Monoclinic AuAsS4 from first principles

AuAsS4 was modelled from AuPO4 (C2/c) by replacing P by As, then replacing O by S.

Structure relaxed by HSE06 in the program VASP. Also run on that structure: MS2 (VASP). Relaxed separately: r2SCAN (VASP) and the machine-learned potential SevenNet-l3i5.

Computing times, on virtual CPUs of a shared Intel Xeon server
Method | k-points | One run
HSE06 (VASP) | 3×3×2 | 3.9 min on 12 CPUs
r2SCAN (VASP) | 4×4×3 | 6.7 min on 1 CPU
MS2 (VASP) | 4×4×3 | 7.2 min on 1 CPU
OFR2 (VASP) | 4×4×3 | 7.1 min on 1 CPU
r2SCANh (VASP) | 2×2×2 | 2.1 min on 4 CPUs
SevenNet-l3i5 | n/a | under 1 s on 1 CPU
One run is the wall time to compute the 12-atom cell from scratch, at fixed geometry with those k-points, plus any analysis of its bands, orbitals and charges, which differs between methods. Semilocal runs correct the energies, forces and stresses of HSE06 (VASP) for a coarse k-mesh, and a single run's time leaves them out.

The formation energy's elemental references include the S8 molecule. The HSE06 k-mesh is coarse, which can put its gap about 0.05 eV off.

data_AuAsS4
_symmetry_space_group_name_H-M 'C2/c'
_symmetry_Int_Tables_number 15
_cell_length_a 8.999
_cell_length_b 7.578
_cell_length_c 8.898
_cell_angle_alpha 90
_cell_angle_beta 99
_cell_angle_gamma 90
loop_
_atom_site_label
_atom_site_fract_x
_atom_site_fract_y
_atom_site_fract_z
S1 0.001 0.2355 0.0488
S2 0.2807 0.4386 0.2115
As1 0 0.0695 0.25
Au1 0.25 0.25 0

As has 4 S at 2.19 Å; Au has 4 S at 2.34 to 2.35 Å.

Property | Method and value
Band gap (eV) | HSE06 gives 1.73, r2SCAN gives 1.00, MS2 gives 1.24
Formation energy (eV/atom) | HSE06 gives 0.062, r2SCAN gives −0.001, SevenNet-l3i5 gives 0.062
Volume per atom (Å³) | HSE06 gives 24.97, r2SCAN gives 24.53, SevenNet-l3i5 gives 25.80
Bulk modulus (GPa) | SevenNet-l3i5 gives 14
Harmonic-mean electron mass (m_e) | r2SCAN gives 1.064
Harmonic-mean hole mass (m_e) | r2SCAN gives 1.77

In HSE06 the gap is indirect. PBEsol in the program VASP disagrees on the harmonic-mean hole mass, giving 1.27 m_e.

At 0 K, SevenNet-l3i5 finds no imaginary vibration in a supercell of 48 atoms. In HSE06 it is unstable against its elements.